Relaxed structures: BaCu2SiSe4

A uniaxial stress strained BaCu2SiSe4 along [100]. Positive strain is tensile. Indices refer to the conventional cell of the ordered crystal (I222). The atoms and the rest of the lattice relaxed, so that the only stress is the imposed one.

BaCu2SiSe4 (I222), relaxed in HSE06 (VASP):
{"group": "I222", "cell": {"a": 6.463, "b": 7.591, "c": 8.317}, "sites": [["Ba", "2a", 0, 0, 0], ["Cu", "4j", 0, 0.5, 0.1642], ["Se", "8k", 0.2032, 0.1733, 0.341], ["Si", "2c", 0, 0, 0.5]]}

BaCu2SiSe4 (I222), relaxed in PBEsol (Quantum ESPRESSO):
{"group": "I222", "cell": {"a": 6.394, "b": 7.411, "c": 8.178}, "sites": [["Ba", "2a", 0, 0, 0], ["Cu", "4j", 0, 0.5, 0.1582], ["Se", "8k", 0.2057, 0.1792, 0.3369], ["Si", "2c", 0, 0, 0.5]]}

BaCu2SiSe4 (I222), relaxed in r2SCAN (VASP):
{"group": "I222", "cell": {"a": 6.451, "b": 7.6, "c": 8.326}, "sites": [["Ba", "2a", 0, 0, 0], ["Cu", "4j", 0, 0.5, 0.1554], ["Se", "8k", 0.2054, 0.1731, 0.3404], ["Si", "2c", 0, 0, 0.5]]}

BaCu2SiSe4 (I222), -0.8% uniaxial strain along [100], relaxed in HSE06 (VASP):
{"group": "I222", "cell": {"a": 6.413, "b": 7.622, "c": 8.329}, "sites": [["Ba", "2a", 0, 0, 0], ["Cu", "4j", 0, 0.5, 0.1648], ["Se", "8k", 0.203, 0.1735, 0.3409], ["Si", "2c", 0, 0, 0.5]]}

BaCu2SiSe4 (I222), -0.8% uniaxial strain along [100], relaxed in PBEsol (Quantum ESPRESSO):
{"group": "I222", "cell": {"a": 6.343, "b": 7.453, "c": 8.192}, "sites": [["Ba", "2a", 0, 0, 0], ["Cu", "4j", 0, 0.5, 0.1581], ["Se", "8k", 0.2054, 0.1792, 0.3369], ["Si", "2c", 0, 0, 0.5]]}

BaCu2SiSe4 (I222), -0.8% uniaxial strain along [100], relaxed in r2SCAN (VASP):
{"group": "I222", "cell": {"a": 6.4, "b": 7.64, "c": 8.339}, "sites": [["Ba", "2a", 0, 0, 0], ["Cu", "4j", 0, 0.5, 0.1555], ["Se", "8k", 0.2052, 0.1733, 0.3405], ["Si", "2c", 0, 0, 0.5]]}

BaCu2SiSe4 (I222), +0.8% uniaxial strain along [100], relaxed in HSE06 (VASP):
{"group": "I222", "cell": {"a": 6.516, "b": 7.548, "c": 8.3}, "sites": [["Ba", "2a", 0, 0, 0], ["Cu", "4j", 0, 0.5, 0.1643], ["Se", "8k", 0.2034, 0.1733, 0.3409], ["Si", "2c", 0, 0, 0.5]]}

BaCu2SiSe4 (I222), +0.8% uniaxial strain along [100], relaxed in PBEsol (Quantum ESPRESSO):
{"group": "I222", "cell": {"a": 6.446, "b": 7.368, "c": 8.166}, "sites": [["Ba", "2a", 0, 0, 0], ["Cu", "4j", 0, 0.5, 0.1583], ["Se", "8k", 0.2059, 0.1791, 0.337], ["Si", "2c", 0, 0, 0.5]]}

BaCu2SiSe4 (I222), +0.8% uniaxial strain along [100], relaxed in r2SCAN (VASP):
{"group": "I222", "cell": {"a": 6.503, "b": 7.56, "c": 8.314}, "sites": [["Ba", "2a", 0, 0, 0], ["Cu", "4j", 0, 0.5, 0.1554], ["Se", "8k", 0.2056, 0.173, 0.3404], ["Si", "2c", 0, 0, 0.5]]}

BaCu2SiSe4 (I222), +1.6% uniaxial strain along [100], relaxed in HSE06 (VASP):
{"group": "I222", "cell": {"a": 6.568, "b": 7.508, "c": 8.285}, "sites": [["Ba", "2a", 0, 0, 0], ["Cu", "4j", 0, 0.5, 0.1644], ["Se", "8k", 0.2035, 0.1732, 0.3408], ["Si", "2c", 0, 0, 0.5]]}

BaCu2SiSe4 (I222), +1.6% uniaxial strain along [100], relaxed in PBEsol (Quantum ESPRESSO):
{"group": "I222", "cell": {"a": 6.497, "b": 7.326, "c": 8.155}, "sites": [["Ba", "2a", 0, 0, 0], ["Cu", "4j", 0, 0.5, 0.1583], ["Se", "8k", 0.2061, 0.179, 0.337], ["Si", "2c", 0, 0, 0.5]]}

BaCu2SiSe4 (I222), +1.6% uniaxial strain along [100], relaxed in r2SCAN (VASP):
{"group": "I222", "cell": {"a": 6.555, "b": 7.521, "c": 8.303}, "sites": [["Ba", "2a", 0, 0, 0], ["Cu", "4j", 0, 0.5, 0.1553], ["Se", "8k", 0.2057, 0.1728, 0.3404], ["Si", "2c", 0, 0, 0.5]]}

BaCu2SiSe4 (I222), +1.6% uniaxial strain along [100], other dimensions held, relaxed in HSE06 (VASP):
{"group": "I222", "cell": {"a": 6.568, "b": 7.589, "c": 8.313}, "sites": [["Ba", "2a", 0, 0, 0], ["Cu", "4j", 0, 0.5, 0.1628], ["Se", "8k", 0.2038, 0.1714, 0.3411], ["Si", "2c", 0, 0, 0.5]]}

BaCu2SiSe4 (I222), +1.6% uniaxial strain along [100], other dimensions held, relaxed in PBEsol (Quantum ESPRESSO):
{"group": "I222", "cell": {"a": 6.497, "b": 7.41, "c": 8.178}, "sites": [["Ba", "2a", 0, 0, 0], ["Cu", "4j", 0, 0.5, 0.1572], ["Se", "8k", 0.2067, 0.1771, 0.3373], ["Si", "2c", 0, 0, 0.5]]}

BaCu2SiSe4 (I222), +1.6% uniaxial strain along [100], other dimensions held, relaxed in r2SCAN (VASP):
{"group": "I222", "cell": {"a": 6.555, "b": 7.601, "c": 8.326}, "sites": [["Ba", "2a", 0, 0, 0], ["Cu", "4j", 0, 0.5, 0.1546], ["Se", "8k", 0.2061, 0.1711, 0.3406], ["Si", "2c", 0, 0, 0.5]]}
